In4B2As3P3 (P1)

This crystal was modelled from In2GaAs3 (Imm2; itself made from InAs by substitution) by replacing Ga by B, then replacing 50% of the As by P in an ordered pattern.

PBEsol: plane-wave DFT, gave the structure
HSE06: hybrid DFT, at the PBEsol geometry
PET-OMAD-S: machine-learned potential, relaxed for itself

Computing times, on virtual CPUs of a shared Intel Xeon (Granite Rapids) server
Method | k-points | One run
PBEsol | 6×6×5 | 5.7 min on 2 CPUs
r2SCAN | 6×6×5 | 5.4 min on 2 CPUs
HSE06 | 3×3×3 | 7.6 min on 2 CPUs
PET-OMAD-S | n/a | under 1 s on 1 CPU
One run is the wall time to compute the 12-atom cell from scratch, at fixed geometry with those k-points, plus any analysis of its bands, orbitals and charges, which differs between methods.

The HSE06 k-mesh misses a band edge, which was reached by a step of 0.25 eV along the PBEsol bands. The formation energy's elemental references include orthorhombic P.

The crystal is triclinic, P1 (No. 1), with a = 6.737 Å, b = 6.753 Å, c = 6.859 Å, α = 100.9°, β = 100.7°, γ = 118.9°. Its sites are B (0.614, 0.613, 0.386), (0.113, 0.123, 0.883); P (0.379, 0.662, 0.480), (0.877, 0.165, 0.979), (0.664, 0.379, 0.478); As (0.464, 0.464, 0.035), (0.965, 0.968, 0.535), (0.163, 0.876, 0.980); In (0.295, 0.966, 0.382), (0.782, 0.455, 0.869), (0.471, 0.788, 0.872), (0.964, 0.292, 0.371).

Method | Band gap (eV) | Formation energy (eV/atom) | Volume per atom (Å³) | Bulk modulus (GPa)
PBEsol | 0.14 | −0.042 | 21.16 | n/a
HSE06 | 0.84 | n/a | n/a | n/a
PET-OMAD-S | n/a | −0.046 | 21.17 | 76

At 0 K, PET-OMAD-S finds no imaginary vibration at the zone centre. Its PBEsol energy of mixing from In2BAs3 and In2BP3 in the Imm2 structure is −19 meV/atom.